Relaxed structures: BaMg2AgSi

In BaMg2AgSi, every Ba atom was replaced by Ca, Sr or Eu. Each began in the structure of BaMg2AgSi, and the atoms and the lattice relaxed within its symmetry.

BaMg2AgSi (I4mm), relaxed in PBEsol (VASP):
{"group": "I4mm", "cell": {"a": 4.545, "c": 11.812}, "sites": [["Ag", "2a", 0, 0, 0.386], ["Ba", "2a", 0, 0, 0.0009], ["Mg", "4b", 0, 0.5, 0.2382], ["Si", "2a", 0, 0, 0.6052]]}

BaMg2AgSi (I4mm), relaxed in optPBE-vdW (VASP):
{"group": "I4mm", "cell": {"a": 4.587, "c": 12.122}, "sites": [["Ag", "2a", 0, 0, 0.616], ["Ba", "2a", 0, 0, 0.9996], ["Mg", "4b", 0, 0.5, 0.2624], ["Si", "2a", 0, 0, 0.3911]]}

CaMg2AgSi (I4mm), relaxed in optPBE-vdW (VASP):
{"group": "I4mm", "cell": {"a": 4.323, "c": 12.026}, "sites": [["Ag", "2a", 0, 0, 0.3888], ["Ca", "2a", 0, 0, 0.0067], ["Mg", "4b", 0, 0.5, 0.2366], ["Si", "2a", 0, 0, 0.5998]]}

CaMg2AgSi (I4mm), relaxed in r2SCAN (VASP):
{"group": "I4mm", "cell": {"a": 4.311, "c": 11.916}, "sites": [["Ag", "2a", 0, 0, 0.3897], ["Ca", "2a", 0, 0, 0.0063], ["Mg", "4b", 0, 0.5, 0.2366], ["Si", "2a", 0, 0, 0.5992]]}

SrMg2AgSi (I4mm), relaxed in optPBE-vdW (VASP):
{"group": "I4mm", "cell": {"a": 4.454, "c": 12.042}, "sites": [["Ag", "2a", 0, 0, 0.6128], ["Mg", "4b", 0, 0.5, 0.2626], ["Si", "2a", 0, 0, 0.3958], ["Sr", "2a", 0, 0, 0.9978]]}

SrMg2AgSi (I4mm), relaxed in r2SCAN (VASP):
{"group": "I4mm", "cell": {"a": 4.439, "c": 11.94}, "sites": [["Ag", "2a", 0, 0, 0.3885], ["Mg", "4b", 0, 0.5, 0.2373], ["Si", "2a", 0, 0, 0.6035], ["Sr", "2a", 0, 0, 0.002]]}

SrMg2AgSi (I4mm), relaxed in LDA (SIESTA):
{"group": "I4mm", "cell": {"a": 4.362, "c": 11.658}, "sites": [["Ag", "2a", 0, 0, 0.3869], ["Mg", "4b", 0, 0.5, 0.2393], ["Si", "2a", 0, 0, 0.6008], ["Sr", "2a", 0, 0, 0.0022]]}

EuMg2AgSi (I4mm), spin-polarized, relaxed in optPBE-vdW (VASP):
{"group": "I4mm", "cell": {"a": 4.352, "c": 12.063}, "sites": [["Ag", "2a", 0, 0, 0.6135], ["Eu", "2a", 0, 0, 0.9937], ["Mg", "4b", 0, 0.5, 0.262], ["Si", "2a", 0, 0, 0.4004]]}

EuMg2AgSi (I4mm), spin-polarized, relaxed in r2SCAN (VASP):
{"group": "I4mm", "cell": {"a": 4.341, "c": 11.958}, "sites": [["Ag", "2a", 0, 0, 0.3877], ["Eu", "2a", 0, 0, 0.0058], ["Mg", "4b", 0, 0.5, 0.2378], ["Si", "2a", 0, 0, 0.5992]]}

CaMg2AgSi (I4mm), held on the lattice of BaMg2AgSi, relaxed in PBEsol (VASP):
{"group": "I4mm", "cell": {"a": 4.545, "c": 11.812}, "sites": [["Ag", "2a", 0, 0, 0.3882], ["Ca", "2a", 0, 0, 0.0047], ["Mg", "4b", 0, 0.5, 0.2381], ["Si", "2a", 0, 0, 0.5995]]}

CaMg2AgSi (I4mm), held on the lattice of BaMg2AgSi, relaxed in optPBE-vdW (VASP):
{"group": "I4mm", "cell": {"a": 4.587, "c": 12.121}, "sites": [["Ag", "2a", 0, 0, 0.6121], ["Ca", "2a", 0, 0, 0.9948], ["Mg", "4b", 0, 0.5, 0.2632], ["Si", "2a", 0, 0, 0.3983]]}

CaMg2AgSi (I4mm), held on the lattice of BaMg2AgSi, relaxed in r2SCAN (VASP):
{"group": "I4mm", "cell": {"a": 4.576, "c": 12.003}, "sites": [["Ag", "2a", 0, 0, 0.389], ["Ca", "2a", 0, 0, 0.005], ["Mg", "4b", 0, 0.5, 0.2368], ["Si", "2a", 0, 0, 0.6009]]}
